Tetragonal U4Ir4GaSn from first principles

This crystal was built from U2Ir2Sn (P4/mbm) by replacing 50% of the Sn by Ga in an ordered pattern.

Structure relaxed by PBEsol in our DFT code. Also run on that structure: the hybrid HSE06 (our DFT code). Relaxed separately: the machine-learned potential MACE-MPA-0.

Computing times, on virtual CPUs of a shared Intel Xeon server
Method | k-points | One run
PBEsol (our DFT code) | 4×4×9 | 2.6 min on 2 CPUs
r2SCAN (VASP) | 4×4×9 | not given
MS0 (VASP) | 4×4×9 | not given
HSE06 (our DFT code) | 4×4×9 | 23 min on 16 CPUs
HISS (our DFT code) | 4×4×9 | 87 min on 16 CPUs
MACE-MPA-0 | n/a | under 1 s on 1 CPU
One run is the wall time to compute the 10-atom cell from scratch, at fixed geometry with those k-points, plus any analysis of its bands, orbitals and charges, which differs between methods.

In compounds of U, Np and Pu the orbital moment opposes the spin and is usually the larger, so a spin moment doesn't compare with a measured moment. Several 5f metals to which DFT gives moments, such as δ-Pu and UAl2, really have no magnetic order. Spin-orbit coupling is strong in a 5f shell, and a method leaves it out unless its name or settings say otherwise. PBEsol: Without a Hubbard U, the 5f levels lie too near the Fermi level, and PBEsol's volumes for magnetic 5f compounds are typically 4 to 5% below the measured ones. HSE06: A partly filled 5f shell can settle in one of several states, which need not be the lowest, nor the same in every cell. HSE06 tends to make a metal's bands too wide and its moments too large, so a GGA is often nearer to measurement. Bulk U4Ir4GaSn was computed with parallel spins. At its relaxed geometry under PBEsol, the lower of two antiparallel starts ends within 15 meV per magnetic atom, so the true order is left open.

The crystal is tetragonal, P4/m (No. 83), with a = 7.464 Å, c = 3.518 Å. Its sites are Ga 1b (0, 0, 1/2); Sn 1d (1/2, 1/2, 1/2); Ir 4k (0.360, 0.131, 1/2); U 4j (0.164, 0.323, 0).

Formation energy (eV/atom): PBEsol gives −0.398, MACE-MPA-0 gives −0.498
Spin moment per atom (μB): PBEsol gives 0.26, HSE06 gives 0.82
Volume per atom (Å³): PBEsol gives 19.60, MACE-MPA-0 gives 20.51
Bulk modulus (GPa): MACE-MPA-0 gives 145

It has no band gap in PBEsol, and the states at the Fermi level are mainly U f. It has none in HSE06 or HISS either.

At 0 K, MACE-MPA-0 finds it unstable, with imaginary vibration in a supercell of 20 atoms (down to 37i cm⁻¹).